Relaxed structures: Rh2ZnAl

In Rh2ZnAl, every Al atom was replaced by Mg, Si or Ge. Each began in the structure of Rh2ZnAl, and the atoms and the lattice relaxed within its symmetry.

Rh2ZnAl (P4/mmm), relaxed in PBEsol (our DFT code):
{"group": "P4/mmm", "cell": {"a": 2.965, "c": 5.956}, "sites": [["Al", "1d", 0.5, 0.5, 0.5], ["Rh", "2g", 0, 0, 0.2546], ["Zn", "1c", 0.5, 0.5, 0]]}

Rh2ZnAl (P4/mmm), relaxed in AM05 (VASP):
{"group": "P4/mmm", "cell": {"a": 2.964, "c": 5.953}, "sites": [["Al", "1d", 0.5, 0.5, 0.5], ["Rh", "2g", 0, 0, 0.2546], ["Zn", "1c", 0.5, 0.5, 0]]}

Rh2ZnAl (P4/mmm), relaxed in SCAN (VASP):
{"group": "P4/mmm", "cell": {"a": 2.957, "c": 5.954}, "sites": [["Al", "1d", 0.5, 0.5, 0.5], ["Rh", "2g", 0, 0, 0.2561], ["Zn", "1c", 0.5, 0.5, 0]]}

Rh2ZnAl (P4/mmm), relaxed in MS-PBEl (VASP):
{"group": "P4/mmm", "cell": {"a": 2.981, "c": 5.98}, "sites": [["Al", "1d", 0.5, 0.5, 0.5], ["Rh", "2g", 0, 0, 0.2553], ["Zn", "1c", 0.5, 0.5, 0]]}

Rh2ZnAl (P4/mmm), relaxed in HSE06 (our DFT code):
{"group": "P4/mmm", "cell": {"a": 2.968, "c": 5.99}, "sites": [["Al", "1d", 0.5, 0.5, 0.5], ["Rh", "2g", 0, 0, 0.2579], ["Zn", "1c", 0.5, 0.5, 0]]}

Rh2ZnMg (P4/mmm), relaxed in PBEsol (our DFT code):
{"group": "P4/mmm", "cell": {"a": 3.034, "c": 6.036}, "sites": [["Mg", "1d", 0.5, 0.5, 0.5], ["Rh", "2g", 0, 0, 0.2362], ["Zn", "1c", 0.5, 0.5, 0]]}

Rh2ZnMg (P4/mmm), relaxed in AM05 (VASP):
{"group": "P4/mmm", "cell": {"a": 3.035, "c": 6.037}, "sites": [["Mg", "1d", 0.5, 0.5, 0.5], ["Rh", "2g", 0, 0, 0.2361], ["Zn", "1c", 0.5, 0.5, 0]]}

Rh2ZnMg (P4/mmm), relaxed in SCAN (VASP):
{"group": "P4/mmm", "cell": {"a": 3.027, "c": 6.021}, "sites": [["Mg", "1d", 0.5, 0.5, 0.5], ["Rh", "2g", 0, 0, 0.2378], ["Zn", "1c", 0.5, 0.5, 0]]}

Rh2ZnMg (P4/mmm), relaxed in MS-PBEl (VASP):
{"group": "P4/mmm", "cell": {"a": 3.054, "c": 6.072}, "sites": [["Mg", "1d", 0.5, 0.5, 0.5], ["Rh", "2g", 0, 0, 0.2359], ["Zn", "1c", 0.5, 0.5, 0]]}

Rh2ZnMg (P4/mmm), relaxed in HSE06 (our DFT code):
{"group": "P4/mmm", "cell": {"a": 3.046, "c": 6.051}, "sites": [["Mg", "1d", 0.5, 0.5, 0.5], ["Rh", "2g", 0, 0, 0.2394], ["Zn", "1c", 0.5, 0.5, 0]]}

Rh2ZnMg (P4/mmm), relaxed in LDA (SIESTA):
{"group": "P4/mmm", "cell": {"a": 3.009, "c": 5.986}, "sites": [["Mg", "1d", 0.5, 0.5, 0.5], ["Rh", "2g", 0, 0, 0.2367], ["Zn", "1c", 0.5, 0.5, 0]]}

Rh2ZnSi (P4/mmm), relaxed in PBEsol (our DFT code):
{"group": "P4/mmm", "cell": {"a": 2.859, "c": 6.292}, "sites": [["Rh", "2g", 0, 0, 0.2754], ["Si", "1d", 0.5, 0.5, 0.5], ["Zn", "1c", 0.5, 0.5, 0]]}

Rh2ZnSi (P4/mmm), relaxed in AM05 (VASP):
{"group": "P4/mmm", "cell": {"a": 2.857, "c": 6.283}, "sites": [["Rh", "2g", 0, 0, 0.2753], ["Si", "1d", 0.5, 0.5, 0.5], ["Zn", "1c", 0.5, 0.5, 0]]}

Rh2ZnSi (P4/mmm), relaxed in SCAN (VASP):
{"group": "P4/mmm", "cell": {"a": 2.849, "c": 6.299}, "sites": [["Rh", "2g", 0, 0, 0.2768], ["Si", "1d", 0.5, 0.5, 0.5], ["Zn", "1c", 0.5, 0.5, 0]]}

Rh2ZnSi (P4/mmm), relaxed in MS-PBEl (VASP):
{"group": "P4/mmm", "cell": {"a": 2.862, "c": 6.347}, "sites": [["Rh", "2g", 0, 0, 0.2769], ["Si", "1d", 0.5, 0.5, 0.5], ["Zn", "1c", 0.5, 0.5, 0]]}

Rh2ZnSi (P4/mmm), relaxed in HSE06 (our DFT code):
{"group": "P4/mmm", "cell": {"a": 2.86, "c": 6.34}, "sites": [["Rh", "2g", 0, 0, 0.2789], ["Si", "1d", 0.5, 0.5, 0.5], ["Zn", "1c", 0.5, 0.5, 0]]}

Rh2ZnSi (P4/mmm), relaxed in LDA (SIESTA):
{"group": "P4/mmm", "cell": {"a": 2.854, "c": 6.185}, "sites": [["Rh", "2g", 0, 0, 0.2727], ["Si", "1d", 0.5, 0.5, 0.5], ["Zn", "1c", 0.5, 0.5, 0]]}

Rh2ZnGe (P4/mmm), relaxed in AM05 (VASP):
{"group": "P4/mmm", "cell": {"a": 2.991, "c": 5.992}, "sites": [["Ge", "1d", 0.5, 0.5, 0.5], ["Rh", "2g", 0, 0, 0.2592], ["Zn", "1c", 0.5, 0.5, 0]]}

Rh2ZnGe (P4/mmm), relaxed in SCAN (VASP):
{"group": "P4/mmm", "cell": {"a": 2.993, "c": 6.0}, "sites": [["Ge", "1d", 0.5, 0.5, 0.5], ["Rh", "2g", 0, 0, 0.2613], ["Zn", "1c", 0.5, 0.5, 0]]}

Rh2ZnGe (P4/mmm), relaxed in MS-PBEl (VASP):
{"group": "P4/mmm", "cell": {"a": 3.001, "c": 6.028}, "sites": [["Ge", "1d", 0.5, 0.5, 0.5], ["Rh", "2g", 0, 0, 0.2602], ["Zn", "1c", 0.5, 0.5, 0]]}

Rh2ZnSi (P4/mmm), held on the lattice of Rh2ZnAl, relaxed in r2SCAN (our DFT code):
{"group": "P4/mmm", "cell": {"a": 2.973, "c": 5.978}, "sites": [["Rh", "2g", 0, 0, 0.2702], ["Si", "1d", 0.5, 0.5, 0.5], ["Zn", "1c", 0.5, 0.5, 0]]}

Rh2ZnSi (P4/mmm), held on the lattice of Rh2ZnAl, relaxed in PBEsol (our DFT code):
{"group": "P4/mmm", "cell": {"a": 2.965, "c": 5.956}, "sites": [["Rh", "2g", 0, 0, 0.2692], ["Si", "1d", 0.5, 0.5, 0.5], ["Zn", "1c", 0.5, 0.5, 0]]}

Rh2ZnSi (P4/mmm), held on the lattice of Rh2ZnAl, relaxed in AM05 (VASP):
{"group": "P4/mmm", "cell": {"a": 2.964, "c": 5.953}, "sites": [["Rh", "2g", 0, 0, 0.2695], ["Si", "1d", 0.5, 0.5, 0.5], ["Zn", "1c", 0.5, 0.5, 0]]}

Rh2ZnSi (P4/mmm), held on the lattice of Rh2ZnAl, relaxed in SCAN (VASP):
{"group": "P4/mmm", "cell": {"a": 2.957, "c": 5.953}, "sites": [["Rh", "2g", 0, 0, 0.2707], ["Si", "1d", 0.5, 0.5, 0.5], ["Zn", "1c", 0.5, 0.5, 0]]}

Rh2ZnSi (P4/mmm), held on the lattice of Rh2ZnAl, relaxed in MS-PBEl (VASP):
{"group": "P4/mmm", "cell": {"a": 2.981, "c": 5.98}, "sites": [["Rh", "2g", 0, 0, 0.27], ["Si", "1d", 0.5, 0.5, 0.5], ["Zn", "1c", 0.5, 0.5, 0]]}

Rh2ZnSi (P4/mmm), held on the lattice of Rh2ZnAl, relaxed in HSE06 (our DFT code):
{"group": "P4/mmm", "cell": {"a": 2.968, "c": 5.99}, "sites": [["Rh", "2g", 0, 0, 0.2725], ["Si", "1d", 0.5, 0.5, 0.5], ["Zn", "1c", 0.5, 0.5, 0]]}

Rh2ZnSi (P4/mmm), held on the lattice of Rh2ZnAl, relaxed in LDA (SIESTA):
{"group": "P4/mmm", "cell": {"a": 2.944, "c": 5.906}, "sites": [["Rh", "2g", 0, 0, 0.2675], ["Si", "1d", 0.5, 0.5, 0.5], ["Zn", "1c", 0.5, 0.5, 0]]}
